Crystal record: MgPb4Se5 (C2/m)

The starting structure is that of PbSe (Fm-3m), with 1/5 of the Pb replaced by Mg in one ordered arrangement.

Our DFT code relaxed the cell in HSE06, with our DFT code's soft PAW datasets, plane waves to 420 eV, Gaussian smearing of 0.02 eV. A copy was also relaxed with r2SCAN (our DFT code) and the machine-learned potential SevenNet-l3i5.

Computing times, on virtual CPUs of a shared AMD EPYC server
Method | k-points | One run
HSE06 (our DFT code) | 6×6×6 | 63 s on 12 CPUs
r2SCAN (our DFT code) | 6×6×6 | 95 s on 2 CPUs
OFR2 (VASP) | 6×6×6 | not given
mBJ (VASP) | 6×6×6 | not given
PBE0 (our DFT code) | 4×4×4 | 72 s on 4 CPUs
SevenNet-l3i5 | n/a | under 1 s on 1 CPU
One run is the wall time to compute the 10-atom cell from scratch, at fixed geometry with those k-points, plus any analysis of its bands, orbitals and charges, which differs between methods.

Spin-orbit coupling is left out of the properties listed below, though the crystal holds Pb.

Method | Band gap (eV) | Formation energy (eV/atom) | Volume per atom (Å³) | Bulk modulus (GPa)
HSE06 | 1.04 | −0.739 | 27.68 | n/a
r2SCAN | 0.89 | −0.809 | 27.76 | n/a
SevenNet-l3i5 | n/a | −0.678 | 28.19 | 47

In HSE06 the gap is indirect. PBE0 typically makes a semiconductor's gap 0.5 eV too wide. The hybrid PBE0 in our DFT code disagrees on the band gap, giving 1.61 eV. PBEsol in our DFT code disagrees on the band gap, giving 0.43 eV.

At 0 K, PBEsol in our DFT code finds no imaginary vibration at the zone centre.

The crystal is monoclinic (C2/m). Its primitive cell in JSON:
{"lattice_angstrom": [[0.0, -4.2653, 0.0], [-7.1038, 2.1326, 0.0174], [-1.915, 2.1326, -9.1309]], "species": ["Mg", "Se", "Se", "Se", "Se", "Se", "Pb", "Pb", "Pb", "Pb"], "fractional": [[0.0, 0.5, 0.5], [0.1883, 0.6032, 0.7735], [0.4146, 0.2366, 0.5926], [0.5854, 0.7634, 0.4074], [0.8117, 0.3968, 0.2265], [0.0, 0.0, 0.0], [0.401, 0.6945, 0.1075], [0.599, 0.3055, 0.8925], [0.7992, 0.9044, 0.694], [0.2008, 0.0956, 0.306]]}